Relaxed structures: HfZrSe2Te2

Sheets with different numbers of (001) layers were taken from layered HfZrSe2Te2, stacked as in the bulk. Indices refer to the conventional cell of the ordered crystal (Pm). Each sheet stands free in vacuum, and its atoms and in-plane lattice relaxed.

HfZrSe2Te2 (Pm), relaxed in r2SCAN+D3(BJ):
{"group": "Pm", "cell": {"a": 6.709, "b": 3.88, "c": 13.076, "beta": 90.11}, "sites": [["Hf", "1a", 0.0104, 0, 0.5061], ["Hf", "1b", 0.5002, 0.5, 0.985], ["Se", "1a", 0.3317, 0, 0.387], ["Se", "1a", 0.3349, 0, 0.8735], ["Se", "1b", 0.1619, 0.5, 0.6213], ["Se", "1b", 0.8313, 0.5, 0.8745], ["Te", "1a", 0.6634, 0, 0.1258], ["Te", "1a", 0.6702, 0, 0.6406], ["Te", "1b", 0.171, 0.5, 0.1277], ["Te", "1b", 0.8337, 0.5, 0.3687], ["Zr", "1a", 0.9999, 0, 0.9871], ["Zr", "1b", 0.4915, 0.5, 0.5026]]}

HfZrSe2Te2 (Pm), relaxed in rVV10:
{"group": "Pm", "cell": {"a": 6.762, "b": 3.911, "c": 13.093, "beta": 90.13}, "sites": [["Hf", "1a", 0.0109, 0, 0.5067], ["Hf", "1b", 0.5003, 0.5, 0.9841], ["Se", "1a", 0.332, 0, 0.3843], ["Se", "1a", 0.334, 0, 0.8706], ["Se", "1b", 0.1624, 0.5, 0.6245], ["Se", "1b", 0.8319, 0.5, 0.8719], ["Te", "1a", 0.663, 0, 0.1283], ["Te", "1a", 0.6699, 0, 0.643], ["Te", "1b", 0.1712, 0.5, 0.1306], ["Te", "1b", 0.8335, 0.5, 0.3666], ["Zr", "1a", 0, 0, 0.9871], ["Zr", "1b", 0.491, 0.5, 0.5023]]}

A sheet of HfZrSe2Te2 (Pm), 1 layer, relaxed in r2SCAN+D3(BJ):
6
Lattice="3.8892 0 0 0 6.7289 0 0 0 16.4044" pbc="T T F"
Te 1.945 1.128 6.556
Te 0 4.478 6.555
Zr 0 0 8.407
Hf 1.945 3.368 8.388
Se 0 2.271 9.848
Se 1.945 5.579 9.863

A sheet of HfZrSe2Te2 (Pm), 1 layer, relaxed in rVV10:
6
Lattice="3.906 0 0 0 6.7583 0 0 0 16.4044" pbc="T T F"
Te 1.953 1.132 6.513
Te 0 4.498 6.512
Zr 0 0.003 8.41
Hf 1.953 3.385 8.395
Se 0 2.277 9.887
Se 1.953 5.604 9.9

A sheet of HfZrSe2Te2 (Pm), 2 layers, relaxed in r2SCAN+D3(BJ):
12
Lattice="3.8854 0 0 0 6.7167 0 0 0 23.0022" pbc="T T F"
Te 1.943 1.136 6.543
Te 0 4.475 6.547
Zr 0 0.009 8.394
Hf 1.943 3.367 8.382
Se 0 2.271 9.847
Se 1.943 5.582 9.85
Te 0 4.507 12.919
Se 1.943 1.086 13.182
Hf 0 0.073 14.687
Zr 1.943 3.313 14.723
Se 0 2.241 16.223
Te 1.943 5.607 16.495

A sheet of HfZrSe2Te2 (Pm), 2 layers, relaxed in rVV10:
12
Lattice="3.9077 0 0 0 6.759 0 0 0 23.0022" pbc="T T F"
Te 1.954 1.143 6.496
Te 0 4.504 6.502
Zr 0 0.011 8.392
Hf 1.954 3.389 8.384
Se 0 2.281 9.882
Se 1.954 5.62 9.881
Te 0 4.533 12.89
Se 1.954 1.097 13.144
Hf 0 0.075 14.685
Zr 1.954 3.331 14.734
Se 0 2.255 16.267
Te 1.954 5.641 16.535

A sheet of HfZrSe2Te2 (Pm), 4 layers, relaxed in r2SCAN+D3(BJ):
24
Lattice="3.8826 0 0 0 6.7127 0 0 0 36.0947" pbc="T T F"
Te 1.941 1.139 6.543
Te 0 4.476 6.548
Zr 0 0.012 8.397
Hf 1.941 3.368 8.384
Se 0 2.273 9.85
Se 1.941 5.582 9.853
Te 0 4.507 12.918
Se 1.941 1.095 13.17
Hf 0 0.083 14.677
Zr 1.941 3.312 14.723
Se 0 2.242 16.233
Te 1.941 5.611 16.472
Te 1.941 1.169 19.633
Te 0 4.477 19.657
Zr 0 0.026 21.471
Hf 1.941 3.385 21.497
Se 1.941 5.609 22.942
Se 0 2.278 22.954
Te 0 4.534 26.008
Se 1.941 1.114 26.272
Hf 0 0.101 27.778
Zr 1.941 3.339 27.812
Se 0 2.268 29.315
Te 1.941 5.631 29.587

A sheet of HfZrSe2Te2 (Pm), 4 layers, relaxed in rVV10:
24
Lattice="3.9096 0 0 0 6.7605 0 0 0 36.0947" pbc="T T F"
Te 1.955 1.144 6.495
Te 0 4.506 6.501
Zr 0 0.013 8.391
Hf 1.955 3.391 8.382
Se 0 2.283 9.879
Se 1.955 5.622 9.879
Te 0 4.535 12.881
Se 1.955 1.106 13.123
Hf 0 0.085 14.666
Zr 1.955 3.331 14.725
Se 0 2.258 16.27
Te 1.955 5.65 16.501
Te 1.955 1.181 19.594
Te 0 4.506 19.623
Zr 0 0.027 21.472
Hf 1.955 3.41 21.512
Se 0 2.289 22.999
Se 1.955 5.655 22.981
Te 0 4.566 25.985
Se 1.955 1.128 26.239
Hf 0 0.106 27.78
Zr 1.955 3.363 27.828
Se 0 2.287 29.36
Te 1.955 5.673 29.629
